Relaxed structures: Al4P3Sb

One point defect at a time was put into Al4P3Sb: Al vacancy (site 4 of 4); Al-on-P antisite (site 2 of 3). The perfect cell has 32 atoms. Its lattice was held, and the atoms relaxed.

Al4P3Sb (R3m), relaxed in PBE (GPAW):
{"group": "R3m", "cell": {"a": 4.015, "c": 39.512}, "sites": [["Al", "3a", 0, 0, 0.2479], ["Al", "3a", 0, 0, 0.5019], ["Al", "3a", 0, 0, 0.756], ["Al", "3a", 0, 0, 0.9936], ["P", "3a", 0, 0, 0.1874], ["P", "3a", 0, 0, 0.4414], ["P", "3a", 0, 0, 0.9333], ["Sb", "3a", 0, 0, 0.6885]]}

A neutral Al vacancy (site 4 of 4) in Al4P3Sb (R3m), 32-atom cell, spin-polarized, relaxed in PBE (GPAW):
{"group": "R3m", "cell": {"a": 8.029, "c": 39.512}, "sites": [["Al", "3a", 0, 0, 0.0088], ["Al", "3a", 0, 0, 0.2423], ["Al", "3a", 0, 0, 0.4969], ["Al", "9b", 0.0023, 0.5011, 0.4961], ["Al", "9b", 0.1667, 0.3334, 0.3441], ["Al", "9b", 0.1669, 0.3338, 0.5758], ["Al", "9b", 0.1706, 0.3412, 0.0845], ["P", "3a", 0, 0, 0.068], ["P", "3a", 0, 0, 0.558], ["P", "3a", 0, 0, 0.8121], ["P", "9b", 0.0001, 0.5, 0.8121], ["P", "9b", 0.0006, 0.5003, 0.5576], ["P", "9b", 0.1703, 0.3405, 0.4023], ["Sb", "3a", 0, 0, 0.3109], ["Sb", "9b", 0.0014, 0.5007, 0.3111]]}

A neutral Al-on-P antisite (site 2 of 3) in Al4P3Sb (R3m), 32-atom cell, spin-polarized, relaxed in PBE (GPAW):
{"group": "R3m", "cell": {"a": 8.029, "c": 39.512}, "sites": [["Al", "3a", 0, 0, 0.007], ["Al", "3a", 0, 0, 0.2447], ["Al", "3a", 0, 0, 0.4981], ["Al", "3a", 0, 0, 0.749], ["Al", "3a", 0, 0, 0.8125], ["Al", "9b", 0.0001, 0.5, 0.7522], ["Al", "9b", 0.002, 0.501, 0.0068], ["Al", "9b", 0.167, 0.3339, 0.5765], ["Al", "9b", 0.1735, 0.347, 0.8324], ["P", "3a", 0, 0, 0.067], ["P", "3a", 0, 0, 0.5586], ["P", "9b", 0.0036, 0.5018, 0.0662], ["P", "9b", 0.1672, 0.3344, 0.146], ["P", "9b", 0.1686, 0.3372, 0.8929], ["Sb", "3a", 0, 0, 0.3111], ["Sb", "9b", 0.0003, 0.5001, 0.311]]}
